Relaxed structures: TaNbMo6

One point defect at a time was put into TaNbMo6: Ta-on-Nb antisite; Nb-on-Mo antisite (site 3 of 3); Nb-on-Ta antisite. The perfect cell has 32 atoms. Its lattice was held, and the atoms relaxed.

TaNbMo6 (P4/mmm), relaxed in r2SCAN:
{"group": "P4/mmm", "cell": {"a": 4.5, "c": 6.371}, "sites": [["Mo", "1b", 0, 0, 0.5], ["Mo", "1c", 0.5, 0.5, 0], ["Mo", "4i", 0, 0.5, 0.2504], ["Nb", "1d", 0.5, 0.5, 0.5], ["Ta", "1a", 0, 0, 0]]}

TaNbMo6 (P4/mmm), relaxed in PBEsol:
{"group": "P4/mmm", "cell": {"a": 4.468, "c": 6.328}, "sites": [["Mo", "1b", 0, 0, 0.5], ["Mo", "1c", 0.5, 0.5, 0], ["Mo", "4i", 0, 0.5, 0.2505], ["Nb", "1d", 0.5, 0.5, 0.5], ["Ta", "1a", 0, 0, 0]]}

TaNbMo6 (P4/mmm), relaxed in r2SCAN+SOC:
{"group": "P4/mmm", "cell": {"a": 4.5, "c": 6.371}, "sites": [["Mo", "1b", 0, 0, 0.5], ["Mo", "1c", 0.5, 0.5, 0], ["Mo", "4i", 0, 0.5, 0.2504], ["Nb", "1d", 0.5, 0.5, 0.5], ["Ta", "1a", 0, 0, 0]]}

A neutral Ta-on-Nb antisite in TaNbMo6 (P4/mmm), 32-atom cell, relaxed in r2SCAN:
{"group": "I4/mmm", "cell": {"a": 9.0, "c": 12.742}, "sites": [["Mo", "4d", 0, 0.5, 0.25], ["Mo", "4e", 0, 0, 0.2504], ["Mo", "8h", 0.2496, 0.2496, 0.5], ["Mo", "16n", 0, 0.2499, 0.1248], ["Mo", "16n", 0, 0.2503, 0.3751], ["Nb", "2a", 0, 0, 0], ["Nb", "4c", 0, 0.5, 0], ["Ta", "2b", 0, 0, 0.5], ["Ta", "8f", 0.25, 0.25, 0.25]]}

A neutral Ta-on-Nb antisite in TaNbMo6 (P4/mmm), 32-atom cell, relaxed in PBEsol:
{"group": "I4/mmm", "cell": {"a": 8.937, "c": 12.655}, "sites": [["Mo", "4d", 0, 0.5, 0.25], ["Mo", "4e", 0, 0, 0.2504], ["Mo", "8h", 0.2497, 0.2497, 0.5], ["Mo", "16n", 0, 0.2499, 0.1247], ["Mo", "16n", 0, 0.2504, 0.3751], ["Nb", "2a", 0, 0, 0], ["Nb", "4c", 0, 0.5, 0], ["Ta", "2b", 0, 0, 0.5], ["Ta", "8f", 0.25, 0.25, 0.25]]}

A neutral Ta-on-Nb antisite in TaNbMo6 (P4/mmm), 32-atom cell, relaxed in r2SCAN+SOC:
{"group": "I4/mmm", "cell": {"a": 9.0, "c": 12.742}, "sites": [["Mo", "4d", 0, 0.5, 0.25], ["Mo", "4e", 0, 0, 0.2505], ["Mo", "8h", 0.2496, 0.2496, 0.5], ["Mo", "16n", 0, 0.2499, 0.1248], ["Mo", "16n", 0, 0.2503, 0.3751], ["Nb", "2a", 0, 0, 0], ["Nb", "4c", 0, 0.5, 0], ["Ta", "2b", 0, 0, 0.5], ["Ta", "8f", 0.25, 0.25, 0.25]]}

A neutral Nb-on-Mo antisite (site 3 of 3) in TaNbMo6 (P4/mmm), 32-atom cell, relaxed in r2SCAN:
32
Lattice="0 8.9998 0 -8.9998 0 0 4.4999 4.4999 6.3708" pbc="T T T"
Ta -4.5 4.502 0.002
Mo -6.743 6.75 0.005
Mo -2.257 6.75 0.005
Ta -4.5 8.997 0.002
Mo -4.5 2.25 1.595
Nb 0 2.25 1.6
Mo -6.749 4.502 1.595
Mo -2.251 4.502 1.595
Mo -4.5 6.75 1.595
Mo 0 6.75 1.594
Mo -6.749 8.998 1.595
Mo -2.251 8.998 1.595
Mo -4.5 4.506 3.181
Mo 0 4.516 3.196
Nb -6.746 6.75 3.183
Nb -2.253 6.75 3.183
Mo -4.5 8.994 3.181
Mo 0 8.984 3.196
Nb -6.731 11.25 3.199
Nb -2.269 11.25 3.199
Mo -2.251 4.499 4.775
Mo 2.251 4.499 4.775
Mo -4.5 6.75 4.775
Mo 0 6.75 4.776
Mo -2.251 9 4.775
Mo 2.251 9 4.775
Mo -4.5 11.25 4.773
Mo 0 11.25 4.779
Mo -2.236 6.75 6.361
Mo 2.236 6.75 6.361
Ta -4.5 9.021 6.356
Ta -4.5 13.478 6.356

A neutral Nb-on-Mo antisite (site 3 of 3) in TaNbMo6 (P4/mmm), 32-atom cell, relaxed in PBEsol:
32
Lattice="0 8.9369 0 -8.9369 0 0 4.4685 4.4685 6.3276" pbc="T T T"
Ta -4.468 4.471 0.002
Mo -6.696 6.703 0.004
Mo -2.241 6.703 0.004
Ta -4.468 8.935 0.002
Mo -4.468 2.234 1.586
Nb 0 2.234 1.589
Mo -6.701 4.471 1.585
Mo -2.236 4.471 1.585
Mo -4.468 6.703 1.586
Mo 0 6.703 1.584
Mo -6.701 8.935 1.585
Mo -2.236 8.935 1.585
Mo -4.468 4.474 3.16
Mo 0 4.483 3.174
Nb -6.7 6.703 3.162
Nb -2.237 6.703 3.162
Mo -4.468 8.931 3.16
Mo 0 8.923 3.174
Nb -6.686 11.171 3.176
Nb -2.251 11.171 3.176
Mo -2.235 4.468 4.742
Mo 2.235 4.468 4.742
Mo -4.468 6.703 4.741
Mo 0 6.703 4.743
Mo -2.235 8.937 4.742
Mo 2.235 8.937 4.742
Mo -4.468 11.171 4.74
Mo 0 11.171 4.747
Mo -2.222 6.703 6.318
Mo 2.222 6.703 6.318
Ta -4.468 8.956 6.314
Ta -4.468 13.386 6.314

A neutral Nb-on-Mo antisite (site 3 of 3) in TaNbMo6 (P4/mmm), 32-atom cell, relaxed in r2SCAN+SOC:
32
Lattice="0 9.0004 0 -9.0004 0 0 4.5002 4.5002 6.3709" pbc="T T T"
Ta -4.5 4.503 0.002
Mo -6.743 6.75 0.005
Mo -2.257 6.75 0.005
Ta -4.5 8.998 0.002
Mo -4.5 2.25 1.595
Nb 0 2.25 1.6
Mo -6.749 4.502 1.595
Mo -2.251 4.502 1.595
Mo -4.5 6.75 1.595
Mo 0 6.75 1.594
Mo -6.749 8.999 1.595
Mo -2.251 8.999 1.595
Mo -4.5 4.506 3.181
Mo 0 4.516 3.196
Nb -6.747 6.75 3.183
Nb -2.254 6.75 3.183
Mo -4.5 8.994 3.181
Mo 0 8.985 3.196
Nb -6.731 11.25 3.2
Nb -2.269 11.25 3.2
Mo -2.251 4.5 4.775
Mo 2.251 4.5 4.775
Mo -4.5 6.75 4.775
Mo 0 6.75 4.776
Mo -2.251 9.001 4.775
Mo 2.251 9.001 4.775
Mo -4.5 11.25 4.773
Mo 0 11.25 4.779
Mo -2.236 6.75 6.361
Mo 2.236 6.75 6.361
Ta -4.5 9.022 6.356
Ta -4.5 13.479 6.356

A neutral Nb-on-Ta antisite in TaNbMo6 (P4/mmm), 32-atom cell, relaxed in r2SCAN:
{"group": "I4/mmm", "cell": {"a": 9.0, "c": 12.742}, "sites": [["Mo", "4d", 0, 0.5, 0.25], ["Mo", "4e", 0, 0, 0.2504], ["Mo", "8h", 0.2496, 0.2496, 0.5], ["Mo", "16n", 0, 0.2497, 0.125], ["Mo", "16n", 0, 0.2501, 0.3747], ["Nb", "2a", 0, 0, 0], ["Nb", "8f", 0.25, 0.25, 0.25], ["Ta", "2b", 0, 0, 0.5], ["Ta", "4c", 0, 0.5, 0]]}

A neutral Nb-on-Ta antisite in TaNbMo6 (P4/mmm), 32-atom cell, relaxed in PBEsol:
{"group": "I4/mmm", "cell": {"a": 8.937, "c": 12.655}, "sites": [["Mo", "4d", 0, 0.5, 0.25], ["Mo", "4e", 0, 0, 0.2503], ["Mo", "8h", 0.2496, 0.2496, 0.5], ["Mo", "16n", 0, 0.2496, 0.1251], ["Mo", "16n", 0, 0.2501, 0.3747], ["Nb", "2a", 0, 0, 0], ["Nb", "8f", 0.25, 0.25, 0.25], ["Ta", "2b", 0, 0, 0.5], ["Ta", "4c", 0, 0.5, 0]]}

A neutral Nb-on-Ta antisite in TaNbMo6 (P4/mmm), 32-atom cell, relaxed in r2SCAN+SOC:
{"group": "I4/mmm", "cell": {"a": 9.0, "c": 12.742}, "sites": [["Mo", "4d", 0, 0.5, 0.25], ["Mo", "4e", 0, 0, 0.2504], ["Mo", "8h", 0.2495, 0.2495, 0.5], ["Mo", "16n", 0, 0.2497, 0.125], ["Mo", "16n", 0, 0.2501, 0.3748], ["Nb", "2a", 0, 0, 0], ["Nb", "8f", 0.25, 0.25, 0.25], ["Ta", "2b", 0, 0, 0.5], ["Ta", "4c", 0, 0.5, 0]]}
